Computed properties of Sn2Se3Te (P-6m2)

Sn2Se3Te was modelled from Mo2Se3Te (P-6m2) by replacing Mo by Ti, then replacing Ti by Sn.

Method
VASP relaxed the cell in r2SCAN+rVV10, with PBE PAW potentials (Se, Sn_d, Te), a 500 eV cutoff, Gaussian smearing of 0.1 eV. That geometry also served for the hybrid HSE06 (VASP). A copy was also relaxed with rev-vdW-DF2 (VASP).

Computing times, on virtual CPUs of a shared Intel Xeon server
Method | k-points | One run
r2SCAN+rVV10 (VASP) | 11×11×1 | 2.3 min on 12 CPUs
rev-vdW-DF2 (VASP) | 11×11×1 | 2.6 min on 8 CPUs
r2SCAN (VASP) | 11×11×1 | 35 min on 1 CPU
SCAN+rVV10 (VASP) | 11×11×1 | 8 min on 2 CPUs
HSE06 (VASP) | 10×10×1 | 21 min on 16 CPUs
One run is the wall time to compute the 12-atom cell from scratch, at fixed geometry with those k-points, plus any analysis of its bands, orbitals and charges, which differs between methods. HSE06 (VASP) takes its exact exchange from every second k-point along each axis.

A machine-learned potential finds that this structure, once disturbed, distorts and gains at least 94 meV per atom. HSE06 tends to make a metal's bands too wide and its moments too large, so a GGA is often nearer to measurement. The density of states is a broadened average over interpolated bands, and can be 20% or more from the value at the Fermi level itself.

Structure
The crystal is hexagonal, P-6m2 (No. 187), with a = 3.892 Å, c = 23.939 Å. Its sites are Se 2i (2/3, 1/3, 0.1737), 2i (2/3, 1/3, 0.3187), 2g (0, 0, 0.0716); Sn 1e (2/3, 1/3, 0), 1f (2/3, 1/3, 1/2), 2g (0, 0, 0.2435); Te 2g (0, 0, 0.4178).

Properties
Property | Method and value
Formation energy (eV/atom) | r2SCAN+rVV10 gives −0.122, rev-vdW-DF2 gives −0.129
Volume per atom (Å³) | r2SCAN+rVV10 gives 26.17, rev-vdW-DF2 gives 26.52
Density of states within 0.4 eV of E_F (states/eV per atom) | r2SCAN+rVV10 gives 0.42, HSE06 gives 0.36, rev-vdW-DF2 gives 0.47

It has no band gap in r2SCAN+rVV10, and the states at the Fermi level are mainly Se p and Te p. It has none in HSE06 either.